Crystal record: Pb2BiTaO6 (Pmna)

This crystal was built from Ca2BiTaO6 (P21/c; itself made from SrRuO3 by substitution) by replacing Ca by Sr, then replacing Sr by Pb.

VASP relaxed the cell in PBEsol, with PBE PAW potentials (O, Ta_pv, Pb_d, Bi_d), a 520 eV cutoff, Gaussian smearing of 0.02 eV. A copy was also relaxed with the machine-learned potential MACE-MPA-0 and r2SCAN (VASP).

Computing times, on virtual CPUs of a shared server
Method | k-points | One run
PBEsol (VASP) | 3×4×4 | 3.2 min on 6 CPUs
r2SCAN (VASP) | 3×4×4 | 2.6 min on 6 CPUs
MACE-MPA-0 | n/a | under 1 s on 1 CPU
One run is the wall time to compute the 20-atom cell from scratch, at fixed geometry with those k-points, plus any analysis of its bands, orbitals and charges, which differs between methods.

A machine-learned potential finds that this structure, once disturbed, distorts and gains at least 73 meV per atom. Spin-orbit coupling is left out of the properties listed below, though the crystal holds Bi and Pb.

The crystal is orthorhombic, Pmna (No. 53), with a = 5.871 Å, b = 8.701 Å, c = 5.886 Å. Its sites are O 4g (1/4, 0.034, 3/4), 4g (1/4, 0.599, 1/4), 4h (0, 0.216, 0.429); Pb 4h (0, 0.762, 0.038); Ta 2b (0, 0, 1/2); Bi 2c (0, 1/2, 1/2). Ta has 6 O at 1.93 to 2.10 Å; Bi has 6 O at 2.25 to 2.50 Å.

Property | Method and value
Band gap (eV) | PBEsol gives 0.00, r2SCAN gives 0.25
Formation energy (eV/atom) | PBEsol gives −1.709, MACE-MPA-0 gives −1.815
Volume per atom (Å³) | PBEsol gives 15.03, MACE-MPA-0 gives 15.74, r2SCAN gives 15.14
Bulk modulus (GPa) | MACE-MPA-0 gives 106
Shear modulus (GPa) | MACE-MPA-0 gives 41
Debye temperature from elasticity (K) | MACE-MPA-0 gives 277
Highest TO phonon at Γ (cm⁻¹) | MACE-MPA-0 gives 689

It has no band gap in PBEsol.

At 0 K, local-orbital vdW-DF-C09 in the program SIESTA finds it unstable, with imaginary vibration at the zone centre (down to 154i cm⁻¹).